Relaxed structures: Ge9C

In Ge9C, every Ge atom was replaced by Si or Sn. Each began in the structure of Ge9C, and the atoms and the lattice relaxed within its symmetry.

Ge9C (Cm), relaxed in PBE (SIESTA):
{"group": "Cm", "cell": {"a": 13.041, "b": 3.949, "c": 9.67, "beta": 119.26}, "sites": [["C", "2a", 0.3002, 0.5, 0.2037], ["Ge", "2a", 0.0054, 0, 0.0107], ["Ge", "2a", 0.0922, 0.5, 0.3899], ["Ge", "2a", 0.1068, 0.5, 0.6565], ["Ge", "2a", 0.2083, 0, 0.8205], ["Ge", "2a", 0.2213, 0, 0.0896], ["Ge", "2a", 0.2941, 0.5, 0.411], ["Ge", "2a", 0.3957, 0, 0.5794], ["Ge", "2a", 0.4058, 0, 0.8437], ["Ge", "2a", 0.4703, 0.5, 0.2449]]}

Si9C (Cm), relaxed in PBEsol (VASP):
{"group": "Cm", "cell": {"a": 12.213, "b": 3.676, "c": 9.061, "beta": 119.55}, "sites": [["C", "2a", 0.2012, 0, 0.7989], ["Si", "2a", 0.0308, 0, 0.7564], ["Si", "2a", 0.0937, 0.5, 0.1558], ["Si", "2a", 0.1053, 0.5, 0.421], ["Si", "2a", 0.2072, 0, 0.5916], ["Si", "2a", 0.2777, 0.5, 0.9094], ["Si", "2a", 0.2909, 0.5, 0.1772], ["Si", "2a", 0.3932, 0, 0.3428], ["Si", "2a", 0.4075, 0, 0.6097], ["Si", "2a", 0.4926, 0.5, 0.9872]]}

Si9C (Cm), relaxed in PBE (SIESTA):
{"group": "Cm", "cell": {"a": 12.348, "b": 3.721, "c": 9.16, "beta": 119.46}, "sites": [["C", "2a", 0.2006, 0, 0.7979], ["Si", "2a", 0.0295, 0, 0.7555], ["Si", "2a", 0.0938, 0.5, 0.1552], ["Si", "2a", 0.105, 0.5, 0.4201], ["Si", "2a", 0.2064, 0, 0.5897], ["Si", "2a", 0.2788, 0.5, 0.9115], ["Si", "2a", 0.2915, 0.5, 0.1791], ["Si", "2a", 0.3936, 0, 0.3432], ["Si", "2a", 0.4074, 0, 0.6096], ["Si", "2a", 0.4934, 0.5, 0.9881]]}

Sn9C (Cm), relaxed in PBE (SIESTA):
{"group": "Cm", "cell": {"a": 14.869, "b": 4.492, "c": 11.059, "beta": 119.2}, "sites": [["C", "2a", 0.297, 0.5, 0.2003], ["Sn", "2a", 0.0076, 0, 0.0155], ["Sn", "2a", 0.0913, 0.5, 0.3874], ["Sn", "2a", 0.1092, 0.5, 0.6573], ["Sn", "2a", 0.2111, 0, 0.8282], ["Sn", "2a", 0.2275, 0, 0.1014], ["Sn", "2a", 0.2919, 0.5, 0.4008], ["Sn", "2a", 0.3954, 0, 0.5752], ["Sn", "2a", 0.4073, 0, 0.8419], ["Sn", "2a", 0.4617, 0.5, 0.2421]]}

Si9C (Cm), held on the lattice of Ge9C, relaxed in PBEsol (VASP):
{"group": "Cm", "cell": {"a": 12.741, "b": 3.856, "c": 9.448, "beta": 119.4}, "sites": [["C", "2a", 0.1974, 0, 0.7931], ["Si", "2a", 0.0291, 0, 0.7545], ["Si", "2a", 0.0944, 0.5, 0.1545], ["Si", "2a", 0.1044, 0.5, 0.4199], ["Si", "2a", 0.2047, 0, 0.5887], ["Si", "2a", 0.2796, 0.5, 0.9131], ["Si", "2a", 0.2922, 0.5, 0.1821], ["Si", "2a", 0.3942, 0, 0.3439], ["Si", "2a", 0.4085, 0, 0.6105], ["Si", "2a", 0.4955, 0.5, 0.9896]]}

Si9C (Cm), held on the lattice of Ge9C, relaxed in PBE (SIESTA):
{"group": "Cm", "cell": {"a": 13.041, "b": 3.95, "c": 9.67, "beta": 119.26}, "sites": [["C", "2a", 0.1958, 0, 0.7908], ["Si", "2a", 0.0276, 0, 0.7535], ["Si", "2a", 0.0951, 0.5, 0.1542], ["Si", "2a", 0.1036, 0.5, 0.4188], ["Si", "2a", 0.2034, 0, 0.5865], ["Si", "2a", 0.2811, 0.5, 0.9156], ["Si", "2a", 0.2929, 0.5, 0.1847], ["Si", "2a", 0.3948, 0, 0.3447], ["Si", "2a", 0.4086, 0, 0.6102], ["Si", "2a", 0.497, 0.5, 0.9909]]}
